Relaxed structures: Cu3Al

The amount of Zn in Cu3Al was varied, by putting it in place of one Al atom in cells of 32 and 16 atoms. In each cell the atoms and the lattice relaxed.

Cu3Al (Pmmn), relaxed in PBE+D3 (CP2K):
{"group": "Pmmn", "origin": 2, "cell": {"a": 4.189, "b": 5.13, "c": 4.483}, "sites": [["Al", "2a", 0.25, 0.25, 0.3359], ["Cu", "2b", 0.25, 0.75, 0.3351], ["Cu", "4e", 0.25, 0.5009, 0.8356]]}

Zn substituting for Al in Cu3Al (Pmmn), 12.5% Zn, relaxed in PBE (Quantum ESPRESSO):
{"group": "Imm2", "cell": {"a": 8.468, "b": 10.435, "c": 9.021}, "sites": [["Al", "2a", 0, 0, 0.1656], ["Al", "2b", 0, 0.5, 0.1673], ["Al", "2b", 0, 0.5, 0.6668], ["Al", "8e", 0.25, 0.2498, 0.8334], ["Cu", "4c", 0.2496, 0.5, 0.3346], ["Cu", "4c", 0.2497, 0, 0.3345], ["Cu", "4d", 0, 0.1253, 0.4159], ["Cu", "4d", 0, 0.126, 0.9167], ["Cu", "4d", 0, 0.25, 0.1656], ["Cu", "4d", 0, 0.2502, 0.6661], ["Cu", "4d", 0, 0.3743, 0.4175], ["Cu", "4d", 0, 0.375, 0.9169], ["Cu", "8e", 0.2495, 0.3751, 0.083], ["Cu", "8e", 0.25, 0.1246, 0.0833], ["Zn", "2a", 0, 0, 0.6663]]}

Zn substituting for Al in Cu3Al (Pmmn), 25% Zn, relaxed in PBE (Quantum ESPRESSO):
{"group": "Fmm2", "cell": {"a": 8.485, "b": 10.422, "c": 9.012}, "sites": [["Al", "4a", 0, 0, 0.1661], ["Al", "8b", 0.25, 0.25, 0.3336], ["Cu", "8c", 0, 0.1251, 0.4163], ["Cu", "8c", 0, 0.126, 0.9168], ["Cu", "8c", 0, 0.2499, 0.1657], ["Cu", "8d", 0.2496, 0, 0.3349], ["Cu", "16e", 0.2493, 0.1249, 0.0832], ["Zn", "4a", 0, 0, 0.6665]]}

Zn substituting for Al in Cu3Al (Pmmn), 25% Zn, relaxed in PBE+D3 (CP2K):
{"group": "Fmm2", "cell": {"a": 8.389, "b": 10.294, "c": 8.908}, "sites": [["Al", "4a", 0, 0, 0.1666], ["Al", "8b", 0.25, 0.25, 0.3331], ["Cu", "8c", 0, 0.1254, 0.4163], ["Cu", "8c", 0, 0.126, 0.9166], ["Cu", "8c", 0, 0.2497, 0.1656], ["Cu", "8d", 0.2493, 0, 0.3352], ["Cu", "16e", 0.2494, 0.1247, 0.0833], ["Zn", "4a", 0, 0, 0.6665]]}
